Computed properties of NaSc2CuO4 (C2/m)

The starting structure is that of NaScO2 (R-3m), with half of the Na replaced by Cu in one ordered arrangement.

How was it computed?
VASP relaxed the cell in PBE, with PBE PAW potentials (O, Na_pv, Sc_sv, Cu), a 520 eV cutoff, Gaussian smearing of 0.02 eV. A copy was also relaxed with the machine-learned potential SevenNet-0.

Computing times, on virtual CPUs of a shared server
Method | k-points | One run
PBE (VASP) | 8×8×5 | 3.9 min on 2 CPUs
SevenNet-0 | n/a | under 1 s on 1 CPU
One run is the wall time to compute the 8-atom cell from scratch, at fixed geometry with those k-points, plus any analysis of its bands, orbitals and charges, which differs between methods.

A machine-learned potential finds that this structure, once disturbed, distorts and gains at least 49 meV per atom.

What does the calculation predict?
Property | PBE | SevenNet-0
Band gap (eV) | 2.72 | n/a
Formation energy (eV/atom) | −2.531 | −2.562
Volume per atom (Å³) | 12.93 | 12.90
Bulk modulus (GPa) | n/a | 76
Harmonic-mean electron mass (m_e) | 0.647 | n/a

In PBE the gap is indirect; the valence edge is mainly Cu d. Local-orbital WC in the program SIESTA disagrees on the volume per atom, giving 11.88 Å³.

What is known of its stability?
At 0 K, SevenNet-0 finds it unstable, with imaginary vibration at the zone centre (down to 79i cm⁻¹).

Where are the atoms?
The crystal is monoclinic (C2/m). Its primitive cell in extended XYZ format, in Å:
8
Lattice="6.3715 -1.631 -0.8004 6.3715 1.631 -0.8004 -1.832 0 5.2074" pbc="T T T"
O 10.59 0 -0.419
O 0.321 0 4.026
O 2.941 0 3.016
O 7.97 0 0.59
Na 6.371 0 -0.8
Sc 8.074 0 2.629
Sc 2.837 0 0.978
Cu -0.916 0 2.604

Sc has 6 O at 2.04 to 2.27 Å.